Orthorhombic Al5N2AsSb2 from first principles

Al5N2AsSb2 was built from Al5P2AsSb2 (Imm2; itself made from AlSb by substitution) by replacing P by N.

Method
VASP relaxed the cell in r2SCAN, with PBE PAW potentials (N, Al, As, Sb), a 520 eV cutoff, Gaussian smearing of 0.1 eV. A copy was also relaxed with the machine-learned potential SevenNet-0.

Computing times, on virtual CPUs of a shared Intel Xeon server
Method | k-points | One run
r2SCAN (VASP) | 8×8×8 | 3 min on 4 CPUs
TASK (VASP) | 8×8×8 | 4.7 min on 2 CPUs
HSE06 (VASP) | 4×4×4 | 9.2 min on 16 CPUs
MN12-SX (VASP) | 4×4×4 | 12 min on 16 CPUs
SevenNet-0 | n/a | under 1 s on 1 CPU
One run is the wall time to compute the 10-atom cell from scratch, at fixed geometry with those k-points, plus any analysis of its bands, orbitals and charges, which differs between methods.

An atom moved by 0.9 Å as the cell relaxed, so its bonds may not be those that it was built with. The cell's proportions changed by 35% as it relaxed. The density of states is a broadened average over interpolated bands, and can be 20% or more from the value at the Fermi level itself.

Structure
The crystal is orthorhombic (Imm2). Its primitive cell in POSCAR format:
Al5N2AsSb2
1.0
3.2156 0 0
0 0 4.989
1.6078 -10.807 2.4945
Al N As Sb
5 2 1 2
Direct
0.873 0.0477 0.2541
0.2726 0.2006 0.4548
0.7274 0.6553 0.5452
0.127 0.3017 0.7459
0.5 0.5312 0
0.7812 0.006 0.4377
0.2188 0.4437 0.5623
0 0.1614 0
0.382 0.5832 0.2359
0.618 0.8192 0.7641

Properties
Method | Formation energy (eV/atom) | Volume per atom (Å³) | Bulk modulus (GPa) | Density of states within 0.4 eV of E_F (states/eV per atom)
r2SCAN | −0.489 | 17.34 | n/a | 0.20
SevenNet-0 | −0.397 | 18.00 | 73 | n/a

It has no band gap in r2SCAN.

Stability
At 0 K, SevenNet-0 finds it unstable, with imaginary vibration in a supercell of 80 atoms (down to 67i cm⁻¹).